WMo4Ge10 (Fmmm)

The starting structure is that of MoGe2 (I4/mmm), with 1/5 of the Mo replaced by W in one ordered arrangement.

Method
Our DFT code relaxed the cell in r2SCAN, with our DFT code's soft PAW datasets, plane waves to 500 eV, Gaussian smearing of 0.1 eV. That geometry also served for the hybrid HSE06 (our DFT code). A copy was also relaxed with PBEsol (our DFT code).

Computing times, on virtual CPUs of a shared AMD EPYC server
Method | k-points | One run
r2SCAN (our DFT code) | 8×8×8 | 2.4 min on 2 CPUs
r2SCAN (VASP) | 8×8×8 | not given
PBEsol (our DFT code) | 8×8×8 | 81 s on 2 CPUs
HSE06 (our DFT code) | 8×8×8 | 2 min on 16 CPUs
HSEsol (our DFT code) | 8×8×8 | 1.7 min on 16 CPUs
One run is the wall time to compute the 15-atom cell from scratch, at fixed geometry with those k-points, plus any analysis of its bands, orbitals and charges, which differs between methods.

HSE06 tends to make a metal's bands too wide and its moments too large, so a GGA is often nearer to measurement. The density of states is a broadened average over interpolated bands, and can be 20% or more from the value at the Fermi level itself.

Structure
The crystal is orthorhombic (Fmmm). Its primitive cell in extended XYZ format, in Å:
15
Lattice="4.6956 0 0 -2.3478 -4.094 0 -2.3478 0 -11.7379" pbc="T T T"
Ge -2.348 -1.325 -9.387
Ge 0 -2.769 -9.387
Ge 0 -1.324 -7.041
Ge -2.348 -2.771 -7.041
Ge 2.348 -1.324 -4.697
Ge 0 -2.771 -4.697
Ge 0 -1.325 -2.35
Ge 2.348 -2.769 -2.35
Ge 2.348 -1.325 0
Ge 0 -2.769 0
Mo 0 0 -9.387
Mo 2.348 0 -7.044
Mo 0 0 -4.694
Mo 2.348 0 -2.351
W 0 0 0

Stability
At 0 K, PBEsol finds no imaginary vibration at the zone centre.

Properties
Property | r2SCAN | HSE06 | PBEsol
Formation energy (eV/atom) | −0.054 | n/a | −0.202
Volume per atom (Å³) | 15.04 | n/a | 14.85
Bulk modulus (GPa) | n/a | n/a | 183
Density of states within 0.4 eV of E_F (states/eV per atom) | 0.20 | 0.12 | 0.26
Shear modulus (GPa) | n/a | n/a | 146

It has no band gap in r2SCAN, and the states at the Fermi level are mainly Mo d. It has none in HSE06 or HSEsol either. The machine-learned potential SevenNet-l3i5 disagrees on the shear modulus, giving 70 GPa.